Relaxed structures: NbB

Films of NbB with (001) faces were cut to different thicknesses. Each has the bulk's composition, and bare surfaces. The in-plane lattice was held at the bulk's, and all atoms relaxed.

NbB (Cmcm), relaxed in PBE (Quantum ESPRESSO):
{"group": "Cmcm", "cell": {"a": 3.303, "b": 8.756, "c": 3.169}, "sites": [["B", "4c", 0, 0.4419, 0.75], ["Nb", "4c", 0, 0.1452, 0.75]]}

The (001) surface of NbB (Cmcm), 4.8 Å film, relaxed in PBE (Quantum ESPRESSO):
6
Lattice="4.679 0.0003 0 -1.1658 3.09 0 0 0 16.1699" pbc="T T F"
B -0.164 1.703 6.613
Nb 2.39 2.667 6.563
Nb 1.223 0.461 8.085
B 3.569 1.346 8.085
B -0.164 1.703 9.556
Nb 2.39 2.667 9.607

The (001) surface of NbB (Cmcm), 6.3 Å film, relaxed in PBE (Quantum ESPRESSO):
8
Lattice="4.679 0.0003 0 -1.1658 3.09 0 0 0 17.7548" pbc="T T F"
B -0.217 1.683 6.614
Nb 2.383 2.664 6.561
Nb 1.188 0.448 8.035
B 3.579 1.35 8.118
B -0.066 1.74 9.637
Nb 2.325 2.642 9.719
B 3.73 1.407 11.141
Nb 1.13 0.426 11.193

The (001) surface of NbB (Cmcm), 7.9 Å film, relaxed in PBE (Quantum ESPRESSO):
10
Lattice="4.679 0.0003 0 -1.1658 3.09 0 0 0 19.3397" pbc="T T F"
B -0.184 1.695 6.626
Nb 2.391 2.667 6.566
Nb 1.208 0.456 8.041
B 3.596 1.357 8.111
B -0.101 1.727 9.67
Nb 2.349 2.651 9.67
B 3.596 1.357 11.229
Nb 1.208 0.456 11.298
B -0.184 1.695 12.714
Nb 2.391 2.667 12.774

The (001) surface of NbB (Cmcm), 9.5 Å film, relaxed in PBE (Quantum ESPRESSO):
12
Lattice="4.679 0.0003 0 -1.1658 3.09 0 0 0 20.9247" pbc="T T F"
B -0.2 1.69 6.629
Nb 2.387 2.665 6.566
Nb 1.205 0.455 8.031
B 3.587 1.353 8.124
B -0.113 1.722 9.667
Nb 2.336 2.646 9.676
Nb 1.177 0.444 11.248
B 3.626 1.368 11.258
B -0.074 1.737 12.801
Nb 2.308 2.636 12.894
B 3.713 1.401 14.296
Nb 1.126 0.425 14.358
